Relaxed structures: IrCo5Al6

In IrCo5Al6, every Ir atom was replaced by Ag or Pt. Each began in the structure of IrCo5Al6, and the atoms and the lattice relaxed within its symmetry.

IrCo5Al6 (Cmmm), relaxed in BEEF-vdW (VASP):
{"group": "Cmmm", "cell": {"a": 4.086, "b": 12.254, "c": 5.78}, "sites": [["Al", "4l", 0, 0.5, 0.2402], ["Al", "8n", 0, 0.1702, 0.2461], ["Co", "2a", 0, 0, 0], ["Co", "4i", 0, 0.3333, 0], ["Co", "4j", 0, 0.333, 0.5], ["Ir", "2d", 0, 0, 0.5]]}

IrCo5Al6 (Cmmm), relaxed in HSE06 (our DFT code):
{"group": "Cmmm", "cell": {"a": 4.023, "b": 12.082, "c": 5.697}, "sites": [["Al", "4l", 0, 0.5, 0.2407], ["Al", "8n", 0, 0.1701, 0.2464], ["Co", "2a", 0, 0, 0], ["Co", "4i", 0, 0.333, 0], ["Co", "4j", 0, 0.3325, 0.5], ["Ir", "2d", 0, 0, 0.5]]}

AgCo5Al6 (Cmmm), spin-polarized, relaxed in BEEF-vdW (VASP):
{"group": "Cmmm", "cell": {"a": 4.114, "b": 12.355, "c": 5.913}, "sites": [["Ag", "2d", 0, 0, 0.5], ["Al", "4l", 0, 0.5, 0.2293], ["Al", "8n", 0, 0.174, 0.2403], ["Co", "2a", 0, 0, 0], ["Co", "4i", 0, 0.3356, 0], ["Co", "4j", 0, 0.335, 0.5]]}

AgCo5Al6 (Cmmm), spin-polarized, relaxed in HSE06 (our DFT code) (doubtful):
{"group": "Cmmm", "cell": {"a": 4.131, "b": 12.397, "c": 5.878}, "sites": [["Ag", "2d", 0, 0, 0.5], ["Al", "4l", 0, 0.5, 0.2275], ["Al", "8n", 0, 0.1761, 0.2395], ["Co", "2a", 0, 0, 0], ["Co", "4i", 0, 0.3357, 0], ["Co", "4j", 0, 0.3369, 0.5]]}

PtCo5Al6 (Cmmm), spin-polarized, relaxed in BEEF-vdW (VASP):
{"group": "Cmmm", "cell": {"a": 4.101, "b": 12.301, "c": 5.825}, "sites": [["Al", "4l", 0, 0.5, 0.2356], ["Al", "8n", 0, 0.1719, 0.2437], ["Co", "2a", 0, 0, 0], ["Co", "4i", 0, 0.3346, 0], ["Co", "4j", 0, 0.3343, 0.5], ["Pt", "2d", 0, 0, 0.5]]}

PtCo5Al6 (Cmmm), spin-polarized, relaxed in HSE06 (our DFT code) (doubtful):
{"group": "Cmmm", "cell": {"a": 4.128, "b": 12.361, "c": 5.815}, "sites": [["Al", "4l", 0, 0.5, 0.2354], ["Al", "8n", 0, 0.1728, 0.2424], ["Co", "2a", 0, 0, 0], ["Co", "4i", 0, 0.3352, 0], ["Co", "4j", 0, 0.3367, 0.5], ["Pt", "2d", 0, 0, 0.5]]}
